Relaxed structures: GaB2N2P

In GaB2N2P, every Ga atom was replaced by Al or In. Each began in the structure of GaB2N2P, and the atoms and the lattice relaxed within its symmetry.

GaB2N2P (Cm), unstable to distortion according to a learned potential, relaxed in PBEsol (VASP):
{"group": "Cm", "cell": {"a": 14.767, "b": 2.932, "c": 8.842, "beta": 125.2}, "sites": [["B", "2a", 0.0651, 0, 0.6306], ["B", "2a", 0.1835, 0.5, 0.9214], ["B", "2a", 0.3418, 0, 0.657], ["B", "2a", 0.4558, 0.5, 0.9473], ["Ga", "2a", 0.2014, 0.5, 0.3159], ["Ga", "2a", 0.4345, 0, 0.2886], ["N", "2a", 0.1043, 0.5, 0.7279], ["N", "2a", 0.2618, 0, 0.4674], ["N", "2a", 0.3813, 0.5, 0.7536], ["N", "2a", 0.4886, 0.5, 0.4396], ["P", "2a", 0.0087, 0.5, 0.1043], ["P", "2a", 0.2399, 0, 0.0797]]}

AlB2N2P (Cm), unstable to distortion according to a learned potential, relaxed in PBEsol (VASP):
{"group": "Cm", "cell": {"a": 14.699, "b": 2.909, "c": 9.034, "beta": 126.79}, "sites": [["Al", "2a", 0.2143, 0.5, 0.3157], ["Al", "2a", 0.4435, 0, 0.2942], ["B", "2a", 0.0602, 0, 0.6297], ["B", "2a", 0.1765, 0.5, 0.9225], ["B", "2a", 0.34, 0, 0.6547], ["B", "2a", 0.4513, 0.5, 0.9476], ["N", "2a", 0.0975, 0.5, 0.7284], ["N", "2a", 0.267, 0, 0.4624], ["N", "2a", 0.3775, 0.5, 0.7534], ["N", "2a", 0.4894, 0.5, 0.4367], ["P", "2a", 0.0103, 0.5, 0.1062], ["P", "2a", 0.2391, 0, 0.0818]]}

InB2N2P (Cm), unstable to distortion according to a learned potential, relaxed in PBEsol (VASP):
{"group": "Cm", "cell": {"a": 15.73, "b": 3.019, "c": 9.426, "beta": 126.54}, "sites": [["B", "2a", 0.0696, 0, 0.497], ["B", "2a", 0.179, 0.5, 0.4345], ["B", "2a", 0.344, 0, 0.0301], ["B", "2a", 0.4482, 0.5, 0.9579], ["In", "2a", 0.199, 0.5, 0.0998], ["In", "2a", 0.4345, 0, 0.5863], ["N", "2a", 0.0008, 0, 0.5405], ["N", "2a", 0.1066, 0.5, 0.4747], ["N", "2a", 0.2723, 0, 0.0673], ["N", "2a", 0.3811, 0.5, 0.0088], ["P", "2a", 0.2329, 0, 0.3924], ["P", "2a", 0.4987, 0, 0.9107]]}

AlB2N2P (Cm), held on the lattice of GaB2N2P, relaxed in PBEsol (VASP):
{"group": "Cm", "cell": {"a": 14.766, "b": 2.932, "c": 8.839, "beta": 125.18}, "sites": [["Al", "2a", 0.2112, 0.5, 0.3152], ["Al", "2a", 0.4431, 0, 0.296], ["B", "2a", 0.0612, 0, 0.6313], ["B", "2a", 0.1808, 0.5, 0.9233], ["B", "2a", 0.3369, 0, 0.6536], ["B", "2a", 0.4525, 0.5, 0.9461], ["N", "2a", 0.0998, 0.5, 0.7302], ["N", "2a", 0.2619, 0, 0.4615], ["N", "2a", 0.3756, 0.5, 0.7524], ["N", "2a", 0.4879, 0.5, 0.4383], ["P", "2a", 0.0122, 0.5, 0.1039], ["P", "2a", 0.2435, 0, 0.0815]]}
